SrLa5Au6 (Cmmm)

The starting structure is a calculated one from the Alexandria database (agm006133719).

r2SCAN: meta-GGA DFT (our DFT code), gave the structure
HSE06: hybrid DFT (our DFT code), at the r2SCAN geometry
PBEsol: plane-wave DFT (our DFT code), relaxed for itself
MACE-MPA-0: machine-learned potential, relaxed for itself

Computing times, on virtual CPUs of a shared AMD EPYC server
Method | k-points | One run
r2SCAN (our DFT code) | 7×7×5 | 88 s on 2 CPUs
r2SCAN (VASP) | 7×7×5 | not given
PBEsol (our DFT code) | 7×7×5 | 99 s on 1 CPU
r2SCAN+SOC (our DFT code) | 7×7×5 | 1.9 min on 6 CPUs
HSE06 (our DFT code) | 7×7×5 | 1.7 min on 16 CPUs
HISS (our DFT code) | 7×7×5 | 66 s on 16 CPUs
MACE-MPA-0 | n/a | under 1 s on 1 CPU
One run is the wall time to compute the 12-atom cell from scratch, at fixed geometry with those k-points, plus any analysis of its bands, orbitals and charges, which differs between methods.

HSE06 tends to make a metal's bands too wide and its moments too large, so a GGA is often nearer to measurement. The density of states is a broadened average over interpolated bands, and can be 20% or more from the value at the Fermi level itself.

The crystal is orthorhombic (Cmmm). Its primitive cell in POSCAR format:
SrLa5Au6
1.0
2.6637 -8.027 0
2.6637 8.027 0
0 0 7.5662
Sr La Au
1 5 6
Direct
0 0 0
0 0 0.5
0.6624 0.3376 0
0.3376 0.6624 0
0.6655 0.3345 0.5
0.3345 0.6655 0.5
0.5 0.5 0.2645
0.5 0.5 0.7355
0.8261 0.1739 0.2518
0.1739 0.8261 0.7482
0.1739 0.8261 0.2518
0.8261 0.1739 0.7482

At 0 K, PBEsol finds no imaginary vibration at the zone centre.

Property | r2SCAN | HSE06 | PBEsol | MACE-MPA-0
Formation energy (eV/atom) | −0.835 | n/a | −0.729 | −0.783
Volume per atom (Å³) | 26.96 | n/a | 25.87 | 27.22
Bulk modulus (GPa) | n/a | n/a | 69 | 58
Density of states within 0.4 eV of E_F (states/eV per atom) | 0.78 | 0.64 | 0.86 | n/a
Shear modulus (GPa) | n/a | n/a | 20 | 19
Debye temperature from elasticity (K) | n/a | n/a | 158 | 153
Highest phonon at Γ (cm⁻¹) | n/a | n/a | 130 | 104

It has no band gap in r2SCAN. It has none in HSE06 or HISS either.